Tetragonal Mg17Eu2Ru4 from first principles

The starting structure is that of Mg17Ce2Ru4 (I-42m), with Ce replaced by Eu.

VASP relaxed the atoms and the lattice in PBE+U, with PBE PAW potentials (Mg, Ru_pv, Eu), a 520 eV cutoff, Gaussian smearing of 0.1 eV, U = 6 eV on Eu f and 4×4×4 k-points along the computed cell's own vectors. The spins are collinear and spin–orbit coupling is left out, so no moment has an orbital part. An atom's moment is the part within a sphere round it, so the atoms' moments needn't add up to the cell's. In a test, a search of spin orders like the one below ended with antiparallel spins for three in four known antiferromagnets, and with parallel ones for seven in eight ferromagnets.

Computing times, on virtual CPUs of a shared server
Method | k-points | Work | Runs | Total CPU time
PBE+U (VASP) | 4×4×4 | 1 cell of 23 atoms, relaxed | 3 | 13 h
A total includes any relaxation, mostly from another method's geometry, and further runs for band edges, spin states, other properties or references, whose cells and meshes can differ.

The PBE+U formation energy is against the pure elements, each relaxed by the same method, and has no fitted corrections. In a test on known compounds, such values lay typically 0.05 eV per atom from measured enthalpies, and over 0.18 in one case of ten. It doesn't show whether the crystal is stable against other compounds.

Property | Method and value
Net spin moment of the 23-atom cell | PBE+U gives 14.07 μB
Formation energy | PBE+U gives 0.000 eV/atom
Volume | PBE+U gives 22.08 Å³ per atom

In PBE+U the state given has parallel spins, and no gap or one of under 0.1 eV. Its spins started with sizes of 7 μB on Eu. The crystal was first relaxed from a start with parallel spins, and one other pattern of signs was then tried at that geometry. The first state is the one given. The other had antiparallel spins that cancel, and lay 13 meV per atom of Eu above it. An order that wasn't tried may lie lower. The relaxation kept the symmetry of the atoms and their starting spins. Any distortions of under 0.02 Å were then averaged out.

The crystal is tetragonal (I-42m). Its 23-atom cell in JSON:
{"lattice_angstrom": [[-5.0234, 5.0234, 5.032], [5.0234, -5.0234, 5.032], [5.0234, 5.0234, -5.032]], "species": ["Mg", "Mg", "Mg", "Mg", "Mg", "Mg", "Mg", "Mg", "Mg", "Mg", "Mg", "Mg", "Mg", "Mg", "Mg", "Mg", "Mg", "Ru", "Ru", "Ru", "Ru", "Eu", "Eu"], "fractional": [[0.0, 0.0, 0.0], [0.811, 0.5, 0.311], [0.189, 0.5, 0.689], [0.5, 0.189, 0.689], [0.5, 0.811, 0.311], [0.2868, 0.2868, 0.4365], [0.8503, 0.8503, 0.5635], [0.1497, 0.7132, 0.0], [0.7132, 0.1497, 0.0], [0.1044, 0.8546, 0.3417], [0.5129, 0.7626, 0.6583], [0.4871, 0.1454, 0.2497], [0.8956, 0.2374, 0.7503], [0.2374, 0.8956, 0.7503], [0.1454, 0.4871, 0.2497], [0.8546, 0.1044, 0.3417], [0.7626, 0.5129, 0.6583], [0.1428, 0.1428, 0.6217], [0.5212, 0.5212, 0.3783], [0.4788, 0.8572, 0.0], [0.8572, 0.4788, 0.0], [0.6644, 0.6644, 0.0], [0.3356, 0.3356, 0.0]]}

Spin moments in μB, in the same order of atoms:
PBE+U: 0.00 0.00 0.00 0.00 0.00 0.00 0.00 0.00 0.00 0.00 0.00 0.00 0.00 0.00 0.00 0.00 0.00 −0.09 −0.09 −0.09 −0.09 6.75 6.75